Relaxed structures: WMoS2Se2

The amount of Sb in WMoS2Se2 was varied, by putting it in place of one W atom in cells of 54 and 24 atoms. In each cell the atoms and the lattice relaxed.

Sb substituting for W in WMoS2Se2 (P-6m2), 11.1% Sb, spin-polarized, relaxed in PBE+D3(BJ):
{"group": "P-6m2", "cell": {"a": 9.758, "c": 12.351}, "sites": [["Mo", "3j", 0.2222, 0.1111, 0], ["Mo", "3j", 0.2223, 0.4446, 0], ["Mo", "3j", 0.5555, 0.111, 0], ["S", "6n", 0.2219, 0.4439, 0.3763], ["S", "6n", 0.2429, 0.1214, 0.3736], ["S", "6n", 0.5572, 0.1144, 0.3727], ["Sb", "1b", 0, 0, 0.5], ["Se", "2g", 0, 0, 0.1365], ["Se", "2h", "1/3", "2/3", 0.1364], ["Se", "2i", "2/3", "1/3", 0.136], ["Se", "12o", 0.0001, 0.3334, 0.1361], ["W", "1d", "1/3", "2/3", 0.5], ["W", "1f", "2/3", "1/3", 0.5], ["W", "6m", 0.3434, 0.0033, 0.5]]}

Sb substituting for W in WMoS2Se2 (P-6m2), 25% Sb, spin-polarized, relaxed in PBE+D3(BJ):
{"group": "P-6m2", "cell": {"a": 6.606, "c": 12.262}, "sites": [["Mo", "1c", "1/3", "2/3", 0], ["Mo", "3j", 0.3332, 0.1666, 0], ["S", "2h", "1/3", "2/3", 0.3771], ["S", "6n", 0.3553, 0.1777, 0.3725], ["Sb", "1b", 0, 0, 0.5], ["Se", "2g", 0, 0, 0.1359], ["Se", "6n", 0, 0.5, 0.1356], ["W", "3k", 0.5023, 0.0045, 0.5]]}
